MgAu8 (I4/mmm)

MgAu8 was derived from MgPt8 (I4/mmm) by replacing Pt by Au.

r2SCAN: meta-GGA DFT (VASP), gave the structure
PBEsol: plane-wave DFT (Quantum ESPRESSO), relaxed for itself
MACE-MPA-0: machine-learned potential, relaxed for itself

Computing times, on virtual CPUs of a shared Intel Xeon server
Method | k-points | One run
r2SCAN (VASP) | 9×9×9 | not given
r2SCAN (GPAW) | 9×9×9 | 6.8 min on 8 CPUs
PBEsol (Quantum ESPRESSO) | 9×9×9 | not given
LAK (VASP) | 9×9×9 | not given
SCAN+rVV10 (VASP) | 9×9×9 | not given
MACE-MPA-0 | n/a | under 1 s on 1 CPU
One run is the wall time to compute the 9-atom cell from scratch, at fixed geometry with those k-points, plus any analysis of its bands, orbitals and charges, which differs between methods.

The density of states is a broadened average over interpolated bands, and can be 20% or more from the value at the Fermi level itself.

The crystal is tetragonal (I4/mmm). Its primitive cell in fractional coordinates:
a, b, c = 6.522, 6.522, 6.522 Å; α, β, γ = 95.65°, 95.65°, 143.42°
Mg 0 0 0
Au 0.3369 0.3369 0.6737
Au 0.6631 0.6631 0.3263
Au 0.3369 0.6631 0
Au 0.6631 0.3369 0
Au 0 0.3305 0.3305
Au 0 0.6695 0.6695
Au 0.3305 0 0.3305
Au 0.6695 0 0.6695

Property | Method and value
Formation energy (eV/atom) | r2SCAN gives −0.191, PBEsol gives −0.189, MACE-MPA-0 gives −0.181
Volume per atom (Å³) | r2SCAN gives 17.45, PBEsol gives 16.91, MACE-MPA-0 gives 17.99
Bulk modulus (GPa) | MACE-MPA-0 gives 122
Density of states at E_F (states/eV per atom) | r2SCAN gives 0.31, PBEsol gives 0.32

It has no band gap in r2SCAN, and the states at the Fermi level are mainly Au d, Au p and Au s.

At 0 K, MACE-MPA-0 finds no imaginary vibration in a supercell of 72 atoms.